Relaxed structures: ZnPS3

Sheets with different numbers of (0001) layers were taken from layered ZnPS3, stacked as in the bulk. Indices refer to the conventional cell of the ordered crystal (R-3). Each sheet stands free in vacuum, and its atoms and in-plane lattice relaxed.

ZnPS3 (R-3), relaxed in HSE06+D3 (VASP):
{"group": "R-3", "cell": {"a": 5.945, "c": 19.704}, "sites": [["P", "6c", 0, 0, 0.4447], ["S", "18f", 0.0012, 0.329, 0.5811], ["Zn", "6c", 0, 0, 0.1673]]}

ZnPS3 (R-3), relaxed in rVV10 (our DFT code):
{"group": "R-3", "cell": {"a": 6.04, "c": 19.286}, "sites": [["P", "6c", 0, 0, 0.442], ["S", "18f", 0.002, 0.6639, 0.2512], ["Zn", "6c", 0, 0, 0.1682]]}

ZnPS3 (R-3), relaxed in BEEF-vdW (VASP):
{"group": "R-3", "cell": {"a": 6.044, "c": 20.5}, "sites": [["P", "6c", 0, 0, 0.446], ["S", "18f", 0, 0.3263, 0.4208], ["Zn", "6c", 0, 0, 0.1661]]}

A sheet of ZnPS3 (R-3), 1 layer, relaxed in HSE06+D3 (VASP):
10
Lattice="5.9519 0 0 -2.9759 5.1545 0 0 0 16.2618" pbc="T T F"
S 2 0.028 6.528
S 4.928 1.718 6.528
S 2 3.409 6.528
P 2.976 1.718 7.04
Zn 0 0 8.131
Zn 0 3.436 8.131
P 2.976 1.718 9.221
S 3.952 0.028 9.733
S 1.024 1.718 9.733
S 3.952 3.409 9.733

A sheet of ZnPS3 (R-3), 1 layer, relaxed in rVV10 (our DFT code):
10
Lattice="6.0374 0 0 -3.0187 5.2286 0 0 0 16.2618" pbc="T T F"
S 2.023 0.019 6.498
S 5.009 1.743 6.498
S 2.024 3.467 6.498
P 3.019 1.743 7.015
Zn 0 0 8.131
Zn 0 3.486 8.131
P 3.019 1.743 9.247
S 4.014 0.019 9.764
S 1.028 1.743 9.764
S 4.014 3.467 9.764

A sheet of ZnPS3 (R-3), 1 layer, relaxed in r2SCAN+D3(BJ) (our DFT code):
10
Lattice="5.9446 0 0 -2.9723 5.1482 0 0 0 16.2618" pbc="T T F"
S 1.99 0.014 6.532
S 4.937 1.716 6.532
S 1.99 3.418 6.532
P 2.972 1.716 7.036
Zn 0 0 8.131
Zn 0 3.432 8.131
P 2.972 1.716 9.226
S 3.955 0.014 9.729
S 1.007 1.716 9.729
S 3.955 3.418 9.729

A sheet of ZnPS3 (R-3), 1 layer, relaxed in BEEF-vdW (VASP):
10
Lattice="6.0396 0 0 -3.0198 5.2304 0 0 0 16.2618" pbc="T T F"
S 2.035 0.037 6.506
S 4.99 1.743 6.506
S 2.035 3.45 6.506
P 3.02 1.743 7.025
Zn 0 0 8.131
Zn 0 3.487 8.131
P 3.02 1.743 9.237
S 4.005 0.037 9.755
S 1.049 1.743 9.755
S 4.005 3.45 9.755

A sheet of ZnPS3 (R-3), 2 layers, relaxed in HSE06+D3 (VASP):
20
Lattice="5.9484 0 0 -2.9742 5.1515 0 0 0 22.6909" pbc="T T F"
S 1.997 0.028 6.434
S 4.926 1.716 6.434
S 2 3.408 6.434
P 2.974 1.717 6.946
Zn 0 0 8.042
Zn 0 3.434 8.034
P 2.974 1.717 9.127
S 3.948 0.025 9.636
S 1.022 1.72 9.636
S 3.953 3.406 9.636
S -0.973 1.693 13.055
S 1.995 3.462 13.055
S -1.022 5.148 13.055
P 0 0 13.564
Zn 2.974 1.717 14.649
Zn 0 3.434 14.657
P 0 0 15.745
S 3.997 0.001 16.256
S 0.977 1.689 16.256
S 3.949 3.461 16.256

A sheet of ZnPS3 (R-3), 2 layers, relaxed in rVV10 (our DFT code):
20
Lattice="6.0385 0 0 -3.0193 5.2295 0 0 0 22.6909" pbc="T T F"
S 2.02 0.022 6.488
S 5.009 1.739 6.488
S 2.028 3.469 6.488
P 3.019 1.743 7.005
Zn 0 0 8.132
Zn 0 3.486 8.109
P 3.019 1.743 9.239
S 4.009 0.013 9.753
S 1.026 1.751 9.753
S 4.023 3.465 9.753
S -0.99 1.73 12.938
S 2.016 3.507 12.938
S -1.026 5.222 12.938
P 0 0 13.452
Zn 3.019 1.743 14.559
Zn 0 3.486 14.582
P 0 0 15.686
S 4.048 0.005 16.203
S 0.999 1.721 16.203
S 4.01 3.504 16.203

A sheet of ZnPS3 (R-3), 2 layers, relaxed in r2SCAN+D3(BJ) (our DFT code):
20
Lattice="5.941 0 0 -2.9705 5.1451 0 0 0 22.6909" pbc="T T F"
S 1.987 0.015 6.534
S 4.934 1.714 6.534
S 1.99 3.417 6.534
P 2.971 1.715 7.038
Zn 0 0 8.134
Zn 0 3.43 8.127
P 2.971 1.715 9.23
S 3.951 0.01 9.727
S 1.004 1.718 9.727
S 3.957 3.417 9.727
S -0.98 1.705 12.963
S 1.984 3.443 12.963
S -1.004 5.142 12.963
P 0 0 13.461
Zn 2.971 1.715 14.557
Zn 0 3.43 14.564
P 0 0 15.653
S 3.977 0.001 16.157
S 0.983 1.7 16.157
S 3.951 3.443 16.157

A sheet of ZnPS3 (R-3), 2 layers, relaxed in BEEF-vdW (VASP):
20
Lattice="6.0411 0 0 -3.0205 5.2317 0 0 0 22.6909" pbc="T T F"
S 2.031 0.04 6.291
S 4.991 1.739 6.291
S 2.039 3.453 6.291
P 3.021 1.744 6.809
Zn 0 0 7.932
Zn 0 3.488 7.899
P 3.021 1.744 9.021
S 4.001 0.033 9.54
S 1.049 1.75 9.54
S 4.012 3.448 9.54
S -0.98 1.711 13.151
S 2.029 3.527 13.151
S -1.049 5.226 13.151
P 0 0 13.669
Zn 3.021 1.744 14.759
Zn 0 3.488 14.791
P 0 0 15.882
S 4.071 0.005 16.4
S 0.989 1.704 16.4
S 4.002 3.523 16.4

A sheet of ZnPS3 (R-3), 4 layers, relaxed in HSE06+D3 (VASP):
40
Lattice="5.9458 0 0 -2.9729 5.1492 0 0 0 35.5491" pbc="T T F"
S 1.995 0.028 6.256
S 4.924 1.714 6.256
S 1.999 3.407 6.256
P 2.973 1.716 6.767
Zn 0 0 7.866
Zn 0 3.433 7.854
P 2.973 1.716 8.948
S 3.946 0.024 9.458
S 1.021 1.72 9.458
S 3.952 3.405 9.458
S -0.971 1.694 12.879
S 1.992 3.461 12.879
S -1.021 5.143 12.879
P 0 0 13.386
Zn 2.973 1.716 14.468
Zn 0 3.433 14.488
P 0 0 15.568
S 3.994 0.006 16.076
S 0.981 1.688 16.076
S 3.944 3.456 16.076
S -0.981 1.745 19.473
S 1.952 3.427 19.473
S -0.971 5.126 19.473
P 0 3.433 19.981
Zn 0 0 21.061
Zn 2.973 1.716 21.081
P 0 3.433 22.163
S 0.971 1.739 22.67
S -1.952 3.439 22.67
S 0.981 5.121 22.67
S 1.993 0.028 26.091
S 4.925 1.713 26.091
S 2 3.409 26.091
P 2.973 1.716 26.601
Zn 0 0 27.695
Zn 0 3.433 27.683
P 2.973 1.716 28.782
S 3.947 0.025 29.293
S 1.022 1.718 29.293
S 3.95 3.405 29.293

A sheet of ZnPS3 (R-3), 4 layers, relaxed in rVV10 (our DFT code):
40
Lattice="6.0399 0 0 -3.02 5.2307 0 0 0 35.5491" pbc="T T F"
S 2.021 0.022 6.505
S 5.01 1.739 6.505
S 2.029 3.47 6.505
P 3.02 1.744 7.021
Zn 0 0 8.148
Zn 0 3.487 8.125
P 3.02 1.744 9.255
S 4.009 0.013 9.768
S 1.027 1.752 9.768
S 4.024 3.466 9.768
S -0.985 1.733 12.935
S 2.012 3.511 12.935
S -1.027 5.217 12.935
P 0 0 13.448
Zn 3.02 1.744 14.542
Zn 0 3.487 14.59
P 0 0 15.683
S 4.047 0.014 16.196
S 1.008 1.719 16.196
S 4.005 3.498 16.196
S -1.008 1.768 19.353
S 1.993 3.474 19.353
S -0.985 5.22 19.353
P 0 3.487 19.867
Zn 0 0 20.959
Zn 3.02 1.744 21.008
P 0 3.487 22.101
S 0.985 1.754 22.614
S -1.993 3.501 22.614
S 1.008 5.206 22.614
S 2.016 0.022 25.781
S 5.013 1.735 25.781
S 2.031 3.474 25.781
P 3.02 1.744 26.295
Zn 0 0 27.424
Zn 0 3.487 27.401
P 3.02 1.744 28.528
S 4.011 0.017 29.044
S 1.03 1.748 29.044
S 4.019 3.465 29.044

A sheet of ZnPS3 (R-3), 4 layers, relaxed in r2SCAN+D3(BJ) (our DFT code):
40
Lattice="5.9392 0 0 -2.9696 5.1435 0 0 0 35.5491" pbc="T T F"
S 1.986 0.015 6.547
S 4.933 1.713 6.547
S 1.989 3.416 6.547
P 2.97 1.715 7.052
Zn 0 0 8.148
Zn 0 3.429 8.141
P 2.97 1.715 9.243
S 3.95 0.01 9.741
S 1.003 1.718 9.741
S 3.956 3.416 9.741
S -0.979 1.705 12.972
S 1.982 3.443 12.972
S -1.004 5.138 12.972
P 0 0 13.471
Zn 2.97 1.715 14.56
Zn 0 3.429 14.574
P 0 0 15.663
S 3.973 0.005 16.162
S 0.987 1.7 16.162
S 3.948 3.438 16.162
S -0.987 1.729 19.387
S 1.966 3.424 19.387
S -0.979 5.134 19.387
P 0 3.429 19.886
Zn 0 0 20.975
Zn 2.97 1.715 20.989
P 0 3.429 22.079
S 0.979 1.724 22.577
S -1.966 3.434 22.577
S 0.987 5.129 22.577
S 1.983 0.013 25.808
S 4.936 1.711 25.808
S 1.989 3.419 25.808
P 2.97 1.715 26.306
Zn 0 0 27.408
Zn 0 3.429 27.401
P 2.97 1.715 28.497
S 3.95 0.013 29.002
S 1.006 1.716 29.002
S 3.953 3.414 29.002

A sheet of ZnPS3 (R-3), 4 layers, relaxed in BEEF-vdW (VASP):
40
Lattice="6.041 0 0 -3.0205 5.2317 0 0 0 35.5491" pbc="T T F"
S 2.032 0.039 5.856
S 4.991 1.74 5.856
S 2.039 3.452 5.856
P 3.021 1.744 6.375
Zn 0 0 7.494
Zn 0 3.488 7.467
P 3.021 1.744 8.587
S 4.002 0.034 9.105
S 1.049 1.749 9.105
S 4.011 3.449 9.105
S -0.982 1.709 12.72
S 2.031 3.527 12.72
S -1.049 5.227 12.72
P 0 0 13.238
Zn 3.021 1.744 14.331
Zn 0 3.488 14.356
P 0 0 15.451
S 4.07 0.005 15.968
S 0.99 1.705 15.968
S 4.002 3.522 15.968
S -0.99 1.783 19.581
S 1.971 3.483 19.581
S -0.982 5.198 19.581
P 0 3.488 20.098
Zn 0 0 21.193
Zn 3.021 1.744 21.218
P 0 3.488 22.311
S 0.982 1.778 22.829
S -1.971 3.492 22.829
S 0.99 5.193 22.829
S 2.03 0.039 26.444
S 4.992 1.739 26.444
S 2.039 3.454 26.444
P 3.021 1.744 26.962
Zn 0 0 28.082
Zn 0 3.488 28.055
P 3.021 1.744 29.174
S 4.002 0.036 29.693
S 1.05 1.748 29.693
S 4.009 3.448 29.693
